Computed properties of Ti2PtAl (I4/mmm)

Ti2PtAl was built from Ti2CuAl (I4/mmm; itself made from TiAl by substitution) by replacing Cu by Pt.

The DFT code relaxed the cell in PBEsol, with the DFT code's soft PAW datasets, plane waves to 420 eV, Gaussian smearing of 0.1 eV. A copy was also relaxed with the machine-learned potential PET-OMat-S.

Computing times, on virtual CPUs of a shared Intel Xeon (Granite Rapids) server
Method | k-points | One run
PBEsol | 12×12×12 | 30 s on 1 CPU
r2SCAN | 12×12×12 | 94 s on 1 CPU
PET-OMat-S | n/a | under 1 s on 1 CPU
One run is the wall time to compute the 4-atom cell from scratch, at fixed geometry with those k-points, plus any analysis of its bands, orbitals and charges, which differs between methods.

The plasma energy is the unscreened one, from the bands' slopes on the Fermi surface, which was sampled on a fine grid of its own, and not on the k-mesh. It is not the plasmon's energy, which is shifted by transitions between bands. Among metals that have been measured, Drude fits to optical data mostly come within 10% of such values for simple and noble metals. They are up to about 40% lower for transition metals and their compounds, and lower still for strongly correlated ones. The mean over directions is a root mean square. Spin-orbit coupling can matter with Pt: in tests on metals with 5d elements, it lowered the plasma energy by 5% typically and 17% at most. The product ρλ of resistivity and mean free path follows from the Fermi surface alone, which was sampled on a fine grid of its own, and not on the k-mesh. It assumes one mean free path λ for all electrons, and gives neither ρ nor λ by itself. The smaller it is, the less resistivity a thin film's or wire's surfaces add. As a guide to real films it is rough: among metals that have been measured, fits to resistivity against thickness match it for some, and are larger for most, at times tenfold. The mean over directions is a harmonic one, and can be far from the value in any one direction: here the values in the basal plane and along c differ by a factor of up to 2.2. Spin-orbit coupling can matter with Pt: in tests on W and Pt, it raised ρλ by 10 to 25%.

data_Ti2PtAl
_symmetry_space_group_name_H-M 'I4/mmm'
_symmetry_Int_Tables_number 139
_cell_length_a 3.832
_cell_length_b 3.832
_cell_length_c 8.274
_cell_angle_alpha 90
_cell_angle_beta 90
_cell_angle_gamma 90
loop_
_atom_site_label
_atom_site_fract_x
_atom_site_fract_y
_atom_site_fract_z
Al1 0 0 0
Ti1 0 0.5 0.25
Pt1 0 0 0.5

Method | Formation energy (eV/atom) | Volume per atom (Å³) | Drude plasma energy (mean over directions), in eV | Resistivity times mean free path, ρλ (mean over directions), in 10⁻¹⁶ Ω m²
PBEsol | −0.710 | 15.19 | 5.37 | 6.98
PET-OMat-S | −0.687 | 15.73 | n/a | n/a

It has no band gap in PBEsol, and the states at the Fermi level are mainly Ti d.

At 0 K, PBEsol finds it unstable against strain.